Relaxed structures: Ga4Al3As7

In Ga4Al3As7, one As atom in 21 (site 3 of 7) was replaced by P, Sn or Bi. All runs used one cell of 42 atoms, in which the atoms and the lattice relaxed.

Ga4Al3As7 (Cm), relaxed in r2SCAN (VASP):
{"group": "Cm", "cell": {"a": 6.947, "b": 4.01, "c": 23.03, "beta": 95.76}, "sites": [["Al", "2a", 0.0002, 0, 0], ["Al", "2a", 0.2852, 0, 0.857], ["Al", "2a", 0.3566, 0.5, 0.5711], ["As", "2a", 0.0368, 0, 0.1071], ["As", "2a", 0.1067, 0.5, 0.8216], ["As", "2a", 0.1782, 0, 0.5359], ["As", "2a", 0.2507, 0.5, 0.2501], ["As", "2a", 0.3216, 0, 0.9643], ["As", "2a", 0.392, 0.5, 0.6783], ["As", "2a", 0.4641, 0, 0.3928], ["Ga", "2a", 0.0707, 0.5, 0.7145], ["Ga", "2a", 0.1426, 0, 0.4285], ["Ga", "2a", 0.2156, 0.5, 0.1431], ["Ga", "2a", 0.4292, 0, 0.2857]]}

Ga4Al3As7 (Cm), relaxed in PBEsol (VASP):
{"group": "Cm", "cell": {"a": 6.945, "b": 4.009, "c": 23.023, "beta": 95.76}, "sites": [["Al", "2a", 0.0002, 0, 0.0003], ["Al", "2a", 0.2857, 0, 0.857], ["Al", "2a", 0.357, 0.5, 0.571], ["As", "2a", 0.036, 0, 0.1075], ["As", "2a", 0.1072, 0.5, 0.8214], ["As", "2a", 0.1785, 0, 0.5355], ["As", "2a", 0.2503, 0.5, 0.2502], ["As", "2a", 0.3215, 0, 0.9644], ["As", "2a", 0.3925, 0.5, 0.6784], ["As", "2a", 0.4641, 0, 0.3926], ["Ga", "2a", 0.0711, 0.5, 0.7143], ["Ga", "2a", 0.1426, 0, 0.4283], ["Ga", "2a", 0.2146, 0.5, 0.1433], ["Ga", "2a", 0.4288, 0, 0.2857]]}

P substituting for As (site 3 of 7) in Ga4Al3As7 (Cm), 1 in 21, relaxed in r2SCAN (VASP):
42
Lattice="0.0005 -6.9326 0.0002 -6.0046 3.4667 -0.0005 2.0001 -1.1548 -22.868" pbc="T T T"
As -2.003 -3.465 -22.055
As -4.005 0.002 -22.055
As -0.002 0.001 -22.059
Al -2.001 -3.467 -19.596
Al -4.002 0 -19.596
Al 0 0 -19.599
As -4.002 -2.311 -18.786
As 0.001 -2.311 -18.785
As -2 1.155 -18.78
Ga -3.998 -2.314 -16.331
Ga 0.005 -2.313 -16.331
Ga -1.996 1.153 -16.324
As 0.008 -4.623 -15.498
As -1.997 -1.161 -15.499
As -4.001 2.31 -15.499
Al 0.004 -4.621 -13.043
Al -2.001 -1.159 -13.043
Al -4.004 2.312 -13.043
As -2 -3.474 -12.232
As -3.996 0.003 -12.232
As -0.006 0.003 -12.232
Ga -2.002 -3.522 -9.772
Ga -3.955 0.029 -9.773
Ga -0.052 0.03 -9.773
As -4.005 -2.31 -8.984
As -0.001 -2.31 -8.984
P -2.003 1.157 -8.982
Ga -2.004 1.157 -6.602
Ga -4.006 -2.309 -6.54
Ga -0.003 -2.309 -6.54
As -0.011 -4.625 -5.741
As -2.004 -1.144 -5.741
As -3.997 2.308 -5.742
Ga -0.011 -4.623 -3.291
Ga -2.006 -1.145 -3.291
Ga -4.002 2.311 -3.292
As -2.006 -3.459 -2.464
As -4.012 0.001 -2.464
As -0.001 0 -2.463
Al -2.002 -3.464 -0.009
Al -4.005 0 -0.009
Al 0 0 -0.008

P substituting for As (site 3 of 7) in Ga4Al3As7 (Cm), 1 in 21, relaxed in PBEsol (VASP):
42
Lattice="0.0007 -6.9298 0.0002 -6.0025 3.4656 -0.0004 1.9997 -1.1545 -22.8657" pbc="T T T"
As -2.001 -3.465 -22.055
As -4.002 0.001 -22.055
As -0.001 0.001 -22.06
Al -2.001 -3.465 -19.594
Al -4.001 0.002 -19.595
Al -0.002 0.001 -19.598
As -4.002 -2.309 -18.779
As 0 -2.309 -18.779
As -2.001 1.155 -18.772
Ga -4 -2.31 -16.328
Ga 0.002 -2.31 -16.328
Ga -1.999 1.154 -16.319
As 0.005 -4.619 -15.498
As -1.999 -1.159 -15.498
As -4.003 2.311 -15.499
Al 0.002 -4.618 -13.04
Al -2.002 -1.157 -13.04
Al -4.005 2.312 -13.04
As -2.001 -3.472 -12.221
As -3.996 0.005 -12.222
As -0.007 0.004 -12.222
Ga -2.002 -3.523 -9.765
Ga -3.951 0.031 -9.765
Ga -0.053 0.031 -9.765
As -4.003 -2.309 -8.98
As -0.001 -2.309 -8.98
P -2.002 1.156 -8.98
Ga -2.002 1.156 -6.605
Ga -4.003 -2.308 -6.539
Ga -0.002 -2.309 -6.538
As -0.01 -4.624 -5.743
As -2.002 -1.143 -5.743
As -3.994 2.306 -5.743
Ga -0.007 -4.624 -3.295
Ga -2.001 -1.146 -3.296
Ga -3.994 2.306 -3.296
As -2 -3.459 -2.472
As -4.007 -0.003 -2.473
As 0.005 -0.003 -2.473
Al -2 -3.463 -0.015
Al -4.003 -0.001 -0.015
Al 0.002 -0.001 -0.015

Sn substituting for As (site 3 of 7) in Ga4Al3As7 (Cm), 1 in 21, relaxed in r2SCAN (VASP):
42
Lattice="-0.0018 -6.9738 0.0089 -6.0368 3.4854 -0.0179 1.9612 -1.1323 -23.0148" pbc="T T T"
Al -0.048 -4.629 -22.993
Al -2.054 -1.133 -23.002
Al -4.07 2.35 -23.013
As -2.06 -3.459 -22.194
As -4.073 0.025 -22.203
As -0.045 0.026 -22.181
Al -2.057 -3.46 -19.731
Al -4.071 0.023 -19.74
Al -0.041 0.023 -19.721
As -4.069 -2.299 -18.927
As -0.045 -2.3 -18.918
As -2.06 1.189 -18.942
Ga -4.061 -2.303 -16.465
Ga -0.038 -2.305 -16.456
Ga -2.052 1.185 -16.485
As -2.051 -1.13 -15.654
As -4.062 2.345 -15.656
As -0.049 -4.632 -15.645
Al -0.058 -4.626 -13.184
Al -2.062 -1.125 -13.193
Al -4.061 2.344 -13.191
As -2.061 -3.433 -12.393
As -4.096 0.013 -12.402
As -0.037 0.021 -12.384
Ga -2.027 -3.399 -9.928
Ga -4.109 -0.033 -9.937
Ga 0.077 -0.045 -9.919
As -4.054 -2.309 -9.052
As -0.03 -2.308 -9.043
Sn -2.042 1.179 -9.03
Ga -4.034 -2.318 -6.566
Ga -0.011 -2.321 -6.557
Ga -1.999 1.154 -6.46
As 0.008 -4.634 -5.689
As -2.022 -1.178 -5.698
As -4.042 2.334 -5.73
Ga -2.011 -1.187 -3.25
Ga -4.037 2.331 -3.274
Ga 0.021 -4.639 -3.241
As -2.014 -3.504 -2.432
As -4.011 0.008 -2.441
As -0.009 0.005 -2.438

Sn substituting for As (site 3 of 7) in Ga4Al3As7 (Cm), 1 in 21, relaxed in PBEsol (VASP):
42
Lattice="-0.0005 -6.9721 0.0091 -6.0373 3.4856 -0.0182 1.9602 -1.1317 -22.983" pbc="T T T"
Al -0.048 -4.628 -22.967
Al -2.054 -1.131 -22.977
Al -4.072 2.351 -22.988
As -2.06 -3.457 -22.168
As -4.074 0.026 -22.177
As -0.045 0.026 -22.154
Al -2.058 -3.457 -19.703
Al -4.073 0.024 -19.712
Al -0.042 0.024 -19.692
As -4.07 -2.297 -18.895
As -0.046 -2.299 -18.886
As -2.062 1.19 -18.913
Ga -2.056 1.187 -16.458
Ga -4.067 -2.299 -16.436
Ga -0.043 -2.301 -16.426
As -0.053 -4.628 -15.624
As -2.056 -1.127 -15.633
As -4.065 2.347 -15.635
Al -0.058 -4.627 -13.159
Al -2.06 -1.123 -13.168
Al -4.06 2.344 -13.166
As -2.06 -3.433 -12.365
As -4.094 0.014 -12.374
As -0.035 0.02 -12.353
Ga -2.029 -3.395 -9.902
Ga -4.112 -0.032 -9.911
Ga 0.072 -0.042 -9.889
As -4.05 -2.308 -9.039
As -0.027 -2.311 -9.03
Sn -2.039 1.177 -9.024
Ga -4.031 -2.319 -6.561
Ga -0.008 -2.322 -6.552
Ga -2.001 1.156 -6.456
As 0.009 -4.635 -5.69
As -2.019 -1.177 -5.699
As -4.041 2.333 -5.728
Ga -2.01 -1.185 -3.254
Ga -4.036 2.33 -3.276
Ga 0.021 -4.639 -3.245
As -4.01 0.008 -2.45
As -2.013 -3.503 -2.441
As -0.009 0.005 -2.446

Bi substituting for As (site 3 of 7) in Ga4Al3As7 (Cm), 1 in 21, relaxed in r2SCAN (VASP):
42
Lattice="0.0004 -6.9836 0 -6.0486 3.4922 -0.0001 2.0161 -1.164 -23.0329" pbc="T T T"
Al 0.001 -4.661 -23.007
Al -2.012 -1.162 -23.007
Al 2.014 -1.163 -23.007
As -2.015 -3.491 -22.204
As -4.032 -0.001 -22.204
As 0.002 -0.001 -22.192
Al -2.012 -3.491 -19.741
Al -4.031 -0.003 -19.741
Al 0.006 -0.003 -19.733
As -4.027 -2.329 -18.933
As 0.004 -2.331 -18.933
As -2.013 1.162 -18.949
Ga -4.025 -2.331 -16.473
Ga 0.007 -2.333 -16.472
Ga -2.01 1.161 -16.495
As -0.001 -4.664 -15.661
As -2.009 -1.158 -15.661
As -4.019 2.32 -15.661
Al -0.005 -4.66 -13.204
Al -2.015 -1.157 -13.204
Al -4.024 2.323 -13.203
As -2.015 -3.471 -12.405
As -4.05 -0.011 -12.405
As 0.02 -0.011 -12.406
Ga -2.02 -3.325 -9.947
Ga -4.179 -0.08 -9.947
Ga 0.135 -0.078 -9.949
As -4.037 -2.326 -9.045
As -0.004 -2.324 -9.045
Bi -2.021 1.167 -9.049
Ga -4.038 -2.324 -6.56
Ga -0.006 -2.324 -6.559
Ga -2.022 1.167 -6.395
As 0.016 -4.64 -5.698
As -2.022 -1.185 -5.698
As -4.059 2.343 -5.698
Ga 0.017 -4.642 -3.244
Ga -2.019 -1.185 -3.244
Ga -4.054 2.34 -3.245
As -2.018 -3.505 -2.429
As -4.022 0.009 -2.429
As -0.014 0.008 -2.43

Bi substituting for As (site 3 of 7) in Ga4Al3As7 (Cm), 1 in 21, relaxed in PBEsol (VASP):
42
Lattice="0.0008 -6.9809 0.0002 -6.0469 3.4912 -0.0004 2.0146 -1.1631 -23.0232" pbc="T T T"
Al -0.001 -4.659 -23.002
Al -2.012 -1.159 -23.002
Al 2.011 -1.161 -23.001
As -2.016 -3.488 -22.198
As -4.033 0 -22.198
As 0 0 -22.183
Al -2.016 -3.487 -19.733
Al -4.034 -0.001 -19.733
Al 0.002 -0.001 -19.723
As -4.03 -2.325 -18.919
As 0 -2.328 -18.919
As -2.017 1.165 -18.938
Ga -4.028 -2.327 -16.462
Ga 0.002 -2.329 -16.461
Ga -2.015 1.163 -16.488
As -0.006 -4.661 -15.656
As -2.013 -1.154 -15.656
As -4.022 2.322 -15.656
Al -0.007 -4.658 -13.196
Al -2.015 -1.154 -13.197
Al -4.025 2.324 -13.196
As -2.015 -3.469 -12.393
As -4.05 -0.01 -12.393
As 0.018 -0.01 -12.392
Ga -2.015 -3.325 -9.94
Ga -4.174 -0.082 -9.941
Ga 0.141 -0.081 -9.94
As -4.031 -2.327 -9.038
As 0 -2.327 -9.038
Bi -2.016 1.164 -9.043
Ga -4.033 -2.325 -6.559
Ga -0.003 -2.326 -6.558
Ga -2.018 1.165 -6.391
As 0.02 -4.64 -5.698
As -2.018 -1.187 -5.698
As -4.055 2.341 -5.7
Ga 0.019 -4.643 -3.246
Ga -2.016 -1.185 -3.247
Ga -4.052 2.339 -3.249
As -2.016 -3.506 -2.437
As -4.018 0.009 -2.438
As -0.014 0.008 -2.437
